Relaxed structures: YAl3N4

In YAl3N4, one Al atom in 12 (6-fold site) was replaced by Ti, Ga or Cd. All runs used one cell of 32 atoms, in which the atoms and the lattice relaxed.

Ti substituting for Al (6-fold site) in YAl3N4 (C2/m), 1 in 12, spin-polarized, relaxed in PBE (VASP):
{"group": "P-1", "cell": {"a": 6.734, "b": 7.14, "c": 8.136, "alpha": 94.02, "beta": 113.62, "gamma": 107.34}, "sites": [["Al", "1h", 0.5, 0.5, 0.5], ["Al", "2i", 0.0032, 0.2527, 0.2527], ["Al", "2i", 0.1287, 0.16, 0.9461], ["Al", "2i", 0.1322, 0.657, 0.4485], ["Al", "2i", 0.3682, 0.5832, 0.8037], ["Al", "2i", 0.3684, 0.0954, 0.303], ["N", "2i", 0.0656, 0.4872, 0.8123], ["N", "2i", 0.0668, 0.9893, 0.3117], ["N", "2i", 0.1817, 0.9143, 0.0284], ["N", "2i", 0.1842, 0.4134, 0.5286], ["N", "2i", 0.3111, 0.8289, 0.7178], ["N", "2i", 0.3142, 0.3347, 0.2195], ["N", "2i", 0.43, 0.2729, 0.9339], ["N", "2i", 0.4341, 0.7604, 0.4385], ["Ti", "1d", 0.5, 0, 0], ["Y", "2i", 0.25, 0.1234, 0.6245], ["Y", "2i", 0.2501, 0.6247, 0.126]]}

Ga substituting for Al (6-fold site) in YAl3N4 (C2/m), 1 in 12, relaxed in PBE (VASP):
{"group": "P-1", "cell": {"a": 6.76, "b": 7.136, "c": 8.136, "alpha": 93.58, "beta": 113.78, "gamma": 107.52}, "sites": [["Al", "1h", 0.5, 0.5, 0.5], ["Al", "2i", 0.0036, 0.2527, 0.2529], ["Al", "2i", 0.1302, 0.1583, 0.9462], ["Al", "2i", 0.132, 0.6561, 0.4469], ["Al", "2i", 0.3678, 0.5855, 0.8027], ["Al", "2i", 0.3679, 0.0948, 0.3034], ["Ga", "1d", 0.5, 0, 0], ["N", "2i", 0.0649, 0.4894, 0.813], ["N", "2i", 0.0649, 0.991, 0.3134], ["N", "2i", 0.1809, 0.9156, 0.0329], ["N", "2i", 0.1843, 0.4136, 0.5307], ["N", "2i", 0.3135, 0.8294, 0.7153], ["N", "2i", 0.3146, 0.3364, 0.2213], ["N", "2i", 0.4296, 0.2734, 0.9347], ["N", "2i", 0.434, 0.7607, 0.4363], ["Y", "2i", 0.2502, 0.6257, 0.1248], ["Y", "2i", 0.2507, 0.1223, 0.625]]}

Cd substituting for Al (6-fold site) in YAl3N4 (C2/m), 1 in 12, spin-polarized, relaxed in PBE (VASP):
{"group": "P-1", "cell": {"a": 6.811, "b": 7.203, "c": 8.185, "alpha": 92.4, "beta": 113.84, "gamma": 107.93}, "sites": [["Al", "1h", 0.5, 0.5, 0.5], ["Al", "2i", 0.012, 0.2635, 0.268], ["Al", "2i", 0.1271, 0.1553, 0.9426], ["Al", "2i", 0.1354, 0.6514, 0.4494], ["Al", "2i", 0.3689, 0.5644, 0.8069], ["Al", "2i", 0.3697, 0.1062, 0.3035], ["Cd", "1d", 0.5, 0, 0], ["N", "2i", 0.0614, 0.0038, 0.3137], ["N", "2i", 0.0623, 0.4929, 0.8121], ["N", "2i", 0.1782, 0.9222, 0.0517], ["N", "2i", 0.1821, 0.4087, 0.5314], ["N", "2i", 0.3065, 0.8141, 0.7006], ["N", "2i", 0.3163, 0.3436, 0.2239], ["N", "2i", 0.4163, 0.2991, 0.9225], ["N", "2i", 0.4353, 0.7553, 0.4355], ["Y", "2i", 0.2495, 0.6279, 0.1242], ["Y", "2i", 0.2528, 0.1151, 0.6246]]}
